Relaxed structures: Ga5PAs4

One point defect at a time was put into Ga5PAs4: Ga vacancy (next to 2 As and 2 P); Ga-on-As antisite (site 1 of 2); P-on-As antisite (site 2 of 2). The perfect cell has 30 atoms. Its lattice was held, and the atoms relaxed.

Ga5PAs4 (Cm), relaxed in r2SCAN+D4:
{"group": "Cm", "cell": {"a": 6.856, "b": 19.803, "c": 3.961, "beta": 125.28}, "sites": [["As", "4b", 0.2497, 0.0985, 0.2496], ["As", "4b", 0.2503, 0.3015, 0.2503], ["Ga", "2a", 0.4871, 0.5, 0.9872], ["Ga", "4b", 0.003, 0.2001, 0.003], ["Ga", "4b", 0.0033, 0.4034, 0.0034], ["P", "2a", 0.2502, 0.5, 0.2502]]}

A neutral Ga vacancy (next to 2 As and 2 P) in Ga5PAs4 (Cm), 30-atom cell, relaxed in r2SCAN:
29
Lattice="-3.9782 0 -5.6243 -7.948 0 5.6184 -1.9891 9.9422 -2.8122" pbc="T T T"
Ga -7.909 8.1 -5.659
Ga -4.011 8.052 -5.596
Ga -3.992 0 -5.497
As -9.948 8.006 -4.252
As -5.958 3.961 -4.19
As -5.968 8.237 -4.109
Ga -9.938 5.989 -2.862
Ga -5.961 6.079 -2.856
Ga -5.92 1.842 -2.847
Ga -2.022 1.89 -2.784
As -7.959 1.936 -1.439
As -11.931 6.007 -1.393
As -7.96 6.004 -1.415
As -3.969 5.981 -1.377
As -3.979 1.705 -1.296
Ga -7.949 3.953 -0.05
Ga -7.953 8.081 -0.08
Ga -3.971 3.863 -0.044
Ga -11.925 3.971 -0.023
Ga -7.923 0 0.092
P -5.926 0 1.308
P -2.056 0 1.304
P -9.93 0 1.407
As -9.942 3.935 1.42
As -5.971 3.938 1.398
As -9.935 8 1.407
Ga -5.964 1.862 2.732
Ga -9.936 5.971 2.789
As -7.946 1.942 4.219

A neutral Ga vacancy (next to 2 As and 2 P) in Ga5PAs4 (Cm), 30-atom cell, relaxed in PBEsol:
29
Lattice="-3.9723 0 -5.6107 -7.9427 0 5.6094 -1.9861 9.9297 -2.8053" pbc="T T T"
Ga -4.025 8.05 -5.568
Ga -7.881 8.104 -5.64
Ga -3.991 0 -5.477
As -5.946 3.957 -4.167
As -9.937 8.002 -4.25
As -5.963 8.324 -4.045
Ga -9.933 5.987 -2.855
Ga -5.894 1.825 -2.835
Ga -2.039 1.88 -2.763
Ga -5.949 6.1 -2.85
As -7.951 1.928 -1.444
As -11.923 6.007 -1.379
As -7.952 6 -1.413
As -3.96 5.973 -1.362
As -3.977 1.606 -1.24
Ga -7.946 8.086 -0.094
Ga -3.963 3.83 -0.044
Ga -7.946 3.942 -0.049
Ga -11.914 3.962 -0.023
Ga -7.911 0 0.099
P -5.872 0 1.254
P -2.093 0 1.267
P -9.923 0 1.409
As -9.937 3.922 1.426
As -5.966 3.93 1.393
As -9.925 7.998 1.399
Ga -5.96 1.844 2.711
Ga -9.928 5.968 2.783
As -7.939 1.932 4.205

A neutral Ga vacancy (next to 2 As and 2 P) in Ga5PAs4 (Cm), 30-atom cell, relaxed in r2SCAN+D4:
29
Lattice="-3.9608 0 -5.5971 -7.9207 0 5.5964 -1.9804 9.9013 -2.7985" pbc="T T T"
Ga -3.997 8.021 -5.565
Ga -7.874 8.07 -5.63
Ga -3.978 0 -5.47
As -5.932 3.947 -4.164
As -9.908 7.973 -4.23
As -5.944 8.229 -4.075
Ga -5.894 1.832 -2.831
Ga -2.017 1.88 -2.767
Ga -9.901 5.966 -2.845
Ga -5.936 6.063 -2.838
As -7.928 1.928 -1.432
As -11.886 5.985 -1.379
As -7.93 5.98 -1.405
As -3.951 5.954 -1.365
As -3.964 1.673 -1.277
Ga -7.923 8.051 -0.081
Ga -3.956 3.838 -0.04
Ga -7.921 3.936 -0.046
Ga -11.88 3.954 -0.019
Ga -7.892 0 0.095
P -5.889 0 1.289
P -2.063 0 1.287
P -9.894 0 1.404
As -9.906 3.916 1.42
As -5.949 3.921 1.394
As -9.896 7.968 1.403
Ga -5.942 1.85 2.718
Ga -9.9 5.947 2.78
As -7.916 1.933 4.201

A neutral Ga-on-As antisite (site 1 of 2) in Ga5PAs4 (Cm), 30-atom cell, relaxed in r2SCAN:
30
Lattice="-3.9782 0 -5.6243 -7.948 0 5.6184 -1.9891 9.9422 -2.8122" pbc="T T T"
Ga -3.97 0.008 -5.594
Ga -7.959 8.017 -5.643
As -5.968 3.952 -4.229
As -9.943 7.984 -4.208
As -5.966 7.981 -4.226
Ga -5.959 1.92 -2.856
Ga -1.985 1.927 -2.808
Ga -9.939 5.959 -2.825
Ga -5.97 5.965 -2.83
Ga -5.957 9.94 -2.744
As -7.934 1.958 -1.404
As -3.997 1.959 -1.402
As -11.934 6.03 -1.41
As -7.955 5.985 -1.401
As -3.98 5.992 -1.415
P -7.941 9.938 -1.401
P -3.973 9.935 -1.416
Ga -11.937 3.99 -0.084
Ga -7.948 3.969 -0.004
Ga -3.976 3.976 -0.02
Ga -7.948 8.016 -0.016
Ga -11.922 8.051 -0.027
Ga -7.943 0.005 0.085
P -9.943 0.023 1.403
As -9.961 3.931 1.393
As -5.963 3.934 1.423
As -9.941 7.963 1.404
Ga -5.944 1.902 2.819
Ga -9.935 5.946 2.782
Ga -7.95 1.974 4.217

A neutral Ga-on-As antisite (site 1 of 2) in Ga5PAs4 (Cm), 30-atom cell, relaxed in PBEsol:
30
Lattice="-3.9723 0 -5.6107 -7.9427 0 5.6094 -1.9861 9.9297 -2.8053" pbc="T T T"
Ga -3.967 0.012 -5.576
Ga -7.95 8.01 -5.628
As -5.959 3.945 -4.217
As -9.932 7.975 -4.194
As -5.957 7.973 -4.216
Ga -5.953 1.914 -2.847
Ga -1.98 1.92 -2.798
Ga -9.929 5.949 -2.816
Ga -5.964 5.958 -2.822
Ga -5.951 9.928 -2.733
As -7.926 1.955 -1.398
As -3.992 1.956 -1.399
As -11.922 6.023 -1.4
As -7.948 5.979 -1.393
As -3.973 5.988 -1.413
P -7.932 9.928 -1.397
P -3.968 9.922 -1.413
Ga -11.927 3.981 -0.08
Ga -7.939 3.965 0
Ga -3.972 3.973 -0.02
Ga -11.91 8.047 -0.025
Ga -7.94 8.011 -0.013
Ga -7.936 0.006 0.091
P -9.936 0.025 1.4
As -9.954 3.92 1.393
As -5.956 3.924 1.423
As -9.932 7.957 1.406
Ga -5.943 1.896 2.817
Ga -9.925 5.937 2.776
Ga -7.941 1.969 4.207

A neutral Ga-on-As antisite (site 1 of 2) in Ga5PAs4 (Cm), 30-atom cell, relaxed in r2SCAN+D4:
30
Lattice="-3.9608 0 -5.5971 -7.9207 0 5.5964 -1.9804 9.9013 -2.7985" pbc="T T T"
Ga -3.954 0.009 -5.568
Ga -7.927 7.985 -5.614
As -5.942 3.936 -4.207
As -5.941 7.949 -4.204
As -9.903 7.951 -4.184
Ga -5.936 1.912 -2.841
Ga -1.977 1.918 -2.793
Ga -9.901 5.934 -2.808
Ga -5.947 5.941 -2.815
Ga -5.934 9.9 -2.728
As -7.902 1.95 -1.394
As -3.982 1.951 -1.394
As -11.888 6.005 -1.398
As -7.924 5.961 -1.39
As -3.964 5.968 -1.407
P -7.911 9.899 -1.392
P -3.957 9.894 -1.41
Ga -11.892 3.972 -0.079
Ga -7.918 3.953 0
Ga -3.961 3.96 -0.018
Ga -11.878 8.019 -0.022
Ga -7.918 7.984 -0.012
Ga -7.913 0.005 0.089
P -9.907 0.023 1.399
As -9.924 3.913 1.391
As -5.941 3.917 1.42
As -9.904 7.93 1.402
Ga -5.924 1.894 2.811
Ga -9.9 5.921 2.773
Ga -7.922 1.965 4.199

A neutral P-on-As antisite (site 2 of 2) in Ga5PAs4 (Cm), 30-atom cell, relaxed in r2SCAN:
30
Lattice="-3.9782 0 -5.6243 -7.948 0 5.6184 -1.9891 9.9422 -2.8122" pbc="T T T"
Ga -3.973 0.004 -5.56
Ga -7.954 8.022 -5.648
As -5.976 3.948 -4.221
As -9.941 7.963 -4.22
As -5.963 7.979 -4.223
Ga -9.934 5.906 -2.862
Ga -5.964 1.922 -2.831
Ga -5.964 5.962 -2.828
Ga -1.994 5.953 -2.82
Ga -9.945 9.939 -2.751
Ga -5.965 9.941 -2.746
As -7.953 1.972 -1.407
As -3.985 1.969 -1.394
As -11.918 5.986 -1.426
As -7.953 5.982 -1.41
As -3.985 5.985 -1.396
Ga -11.928 3.98 -0.025
Ga -7.9 3.979 0.016
Ga -4.023 3.979 0.02
Ga -11.92 8.016 -0.032
Ga -7.955 8.025 -0.028
P -9.94 0.005 1.404
P -5.963 0.019 1.402
P -1.985 0.003 1.4
As -9.929 3.948 1.396
P -5.961 3.95 1.4
As -9.94 7.977 1.407
Ga -9.941 1.931 2.795
Ga -5.957 1.98 2.758
As -7.94 1.968 4.203

A neutral P-on-As antisite (site 2 of 2) in Ga5PAs4 (Cm), 30-atom cell, relaxed in PBEsol:
30
Lattice="-3.9723 0 -5.6107 -7.9427 0 5.6094 -1.9861 9.9297 -2.8053" pbc="T T T"
Ga -7.945 8.016 -5.633
Ga -3.967 0.004 -5.544
As -5.969 3.941 -4.21
As -9.93 7.953 -4.206
As -5.955 7.969 -4.212
Ga -9.923 5.895 -2.854
Ga -5.958 1.916 -2.823
Ga -1.992 5.944 -2.813
Ga -5.958 5.954 -2.82
Ga -9.935 9.926 -2.738
Ga -5.958 9.927 -2.735
As -7.945 1.969 -1.401
As -3.98 1.966 -1.388
As -11.905 5.981 -1.419
As -7.945 5.977 -1.404
As -3.981 5.979 -1.39
Ga -11.918 3.975 -0.021
Ga -7.89 3.975 0.019
Ga -4.022 3.974 0.023
Ga -11.909 8.009 -0.028
Ga -7.948 8.019 -0.025
P -9.931 0.006 1.404
P -5.958 0.021 1.4
P -1.983 0.004 1.395
As -9.919 3.941 1.396
P -5.956 3.942 1.399
As -9.931 7.967 1.408
Ga -9.934 1.926 2.794
Ga -5.952 1.976 2.753
As -7.933 1.964 4.196

A neutral P-on-As antisite (site 2 of 2) in Ga5PAs4 (Cm), 30-atom cell, relaxed in r2SCAN+D4:
30
Lattice="-3.9608 0 -5.5971 -7.9207 0 5.5964 -1.9804 9.9013 -2.7985" pbc="T T T"
Ga -7.922 7.989 -5.619
Ga -3.956 0.004 -5.533
As -5.952 3.932 -4.199
As -9.902 7.93 -4.196
As -5.938 7.946 -4.201
Ga -5.941 1.914 -2.815
Ga -9.896 5.881 -2.845
Ga -5.941 5.938 -2.813
Ga -1.986 5.929 -2.806
Ga -9.907 9.898 -2.733
Ga -5.941 9.9 -2.731
As -7.922 1.964 -1.398
As -3.969 1.961 -1.385
As -11.872 5.961 -1.414
As -7.923 5.958 -1.4
As -3.969 5.96 -1.388
Ga -11.884 3.963 -0.019
Ga -7.87 3.963 0.019
Ga -4.009 3.962 0.022
Ga -11.876 7.983 -0.027
Ga -7.926 7.992 -0.024
P -9.903 0.005 1.401
P -5.941 0.019 1.397
P -1.978 0.003 1.393
As -9.892 3.932 1.394
P -5.939 3.933 1.396
As -9.903 7.944 1.405
Ga -5.936 1.971 2.748
Ga -9.906 1.923 2.787
As -7.912 1.959 4.187
